Relaxed structures: SrTa2O6

In SrTa2O6, every Sr atom was replaced by Ca or Ba. Each began in the structure of SrTa2O6, and the atoms and the lattice relaxed within its symmetry.

SrTa2O6 (P4/mmm), relaxed in r2SCAN (our DFT code):
{"group": "P4/mmm", "cell": {"a": 3.932, "c": 7.968}, "sites": [["O", "1c", 0.5, 0.5, 0], ["O", "1d", 0.5, 0.5, 0.5], ["O", "4i", 0, 0.5, 0.2334], ["Sr", "1a", 0, 0, 0], ["Ta", "2h", 0.5, 0.5, 0.2605]]}

SrTa2O6 (P4/mmm), relaxed in mBEEF (VASP):
{"group": "P4/mmm", "cell": {"a": 3.927, "c": 7.971}, "sites": [["O", "1c", 0.5, 0.5, 0], ["O", "1d", 0.5, 0.5, 0.5], ["O", "4i", 0, 0.5, 0.2353], ["Sr", "1a", 0, 0, 0], ["Ta", "2h", 0.5, 0.5, 0.2616]]}

CaTa2O6 (P4/mmm), unstable to distortion according to a learned potential, relaxed in r2SCAN (our DFT code):
{"group": "P4/mmm", "cell": {"a": 3.91, "c": 7.894}, "sites": [["Ca", "1a", 0, 0, 0], ["O", "1c", 0.5, 0.5, 0], ["O", "1d", 0.5, 0.5, 0.5], ["O", "4i", 0, 0.5, 0.2265], ["Ta", "2h", 0.5, 0.5, 0.2574]]}

CaTa2O6 (P4/mmm), unstable to distortion according to a learned potential, relaxed in mBEEF (VASP):
{"group": "P4/mmm", "cell": {"a": 3.904, "c": 7.889}, "sites": [["Ca", "1a", 0, 0, 0], ["O", "1c", 0.5, 0.5, 0], ["O", "1d", 0.5, 0.5, 0.5], ["O", "4i", 0, 0.5, 0.2281], ["Ta", "2h", 0.5, 0.5, 0.2584]]}

BaTa2O6 (P4/mmm), relaxed in r2SCAN (our DFT code):
{"group": "P4/mmm", "cell": {"a": 3.966, "c": 8.086}, "sites": [["Ba", "1a", 0, 0, 0], ["O", "1c", 0.5, 0.5, 0], ["O", "1d", 0.5, 0.5, 0.5], ["O", "4i", 0, 0.5, 0.243], ["Ta", "2h", 0.5, 0.5, 0.265]]}

BaTa2O6 (P4/mmm), relaxed in mBEEF (VASP):
{"group": "P4/mmm", "cell": {"a": 3.956, "c": 8.09}, "sites": [["Ba", "1a", 0, 0, 0], ["O", "1c", 0.5, 0.5, 0], ["O", "1d", 0.5, 0.5, 0.5], ["O", "4i", 0, 0.5, 0.2443], ["Ta", "2h", 0.5, 0.5, 0.2661]]}

CaTa2O6 (P4/mmm), held on the lattice of SrTa2O6, relaxed in r2SCAN (our DFT code):
{"group": "P4/mmm", "cell": {"a": 3.932, "c": 7.969}, "sites": [["Ca", "1a", 0, 0, 0], ["O", "1c", 0.5, 0.5, 0], ["O", "1d", 0.5, 0.5, 0.5], ["O", "4i", 0, 0.5, 0.2273], ["Ta", "2h", 0.5, 0.5, 0.2578]]}

CaTa2O6 (P4/mmm), held on the lattice of SrTa2O6, relaxed in mBEEF (VASP):
{"group": "P4/mmm", "cell": {"a": 3.927, "c": 7.971}, "sites": [["Ca", "1a", 0, 0, 0], ["O", "1c", 0.5, 0.5, 0], ["O", "1d", 0.5, 0.5, 0.5], ["O", "4i", 0, 0.5, 0.229], ["Ta", "2h", 0.5, 0.5, 0.2589]]}
